Crystal record: BaCaMg (Imma)

The starting structure is a calculated one from the Alexandria database (agm005618800).

Method
We optimised the atoms and lattice with plane-wave r2SCAN in our DFT code, keeping the symmetry. For comparison we relaxed it with PBEsol (our DFT code).

Computing times, on virtual CPUs of a shared AMD EPYC server
Method | k-points | One run
r2SCAN (our DFT code) | 7×7×7 | 83 s on 1 CPU
PBEsol (our DFT code) | 7×7×7 | 50 s on 1 CPU
MS-PBEl (VASP) | 7×7×7 | not given
LAK (VASP) | 7×7×7 | not given
HSE06 (our DFT code) | 6×6×6 | 71 s on 6 CPUs
HSE12s (our DFT code) | 6×6×6 | 69 s on 6 CPUs
One run is the wall time to compute the 6-atom cell from scratch, at fixed geometry with those k-points, plus any analysis of its bands, orbitals and charges, which differs between methods.

The plasma energy is the unscreened one, from the bands' slopes on the Fermi surface, which was sampled on a fine grid of its own, and not on the k-mesh. It is not the plasmon's energy, which is shifted by transitions between bands. Among metals that have been measured, Drude fits to optical data mostly come within 10% of such values for simple and noble metals. They are up to about 40% lower for transition metals and their compounds, and lower still for strongly correlated ones. The mean over directions is a root mean square. The resistivity is only the part that phonons cause in a perfect, ordered crystal, by the Boltzmann equation with harmonic phonons and no thermal expansion. In tests, half of 74 compounds measured 1.1 to 2 times r2SCAN's value, or 1.2 to 2.1 times PBEsol's, in part from their defects. A quarter measured more, carbides often several times as much, and a few about a third less than was computed. The mean over directions is the inverse of the mean conductivity, and is near a polycrystal's value.

Structure
The crystal is orthorhombic (Imma). Its primitive cell in fractional coordinates:
a, b, c = 7.072, 7.072, 7.072 Å; α, β, γ = 119.4°, 116.01°, 94.04°
Mg 0.5 0.5 0.5
Mg 0.5 0 0
Ca 0 0 0
Ca 0.5 0 0.5
Ba 0.8643 0.6143 0.25
Ba 0.1357 0.3857 0.75

Properties
Formation energy (eV/atom): r2SCAN gives −0.011, PBEsol gives −0.024
Volume per atom (Å³): r2SCAN gives 42.96, PBEsol gives 40.18
Resistivity from phonons at 300 K (mean over directions), in μΩ cm: r2SCAN gives 76.3, PBEsol gives 69.4
Drude plasma energy (mean over directions), in eV: r2SCAN gives 2.50, PBEsol gives 2.51

It has no band gap in r2SCAN. It has none in HSE06 or HSE12s either.

Stability
At 0 K, r2SCAN finds no imaginary vibration in a supercell of 48 atoms.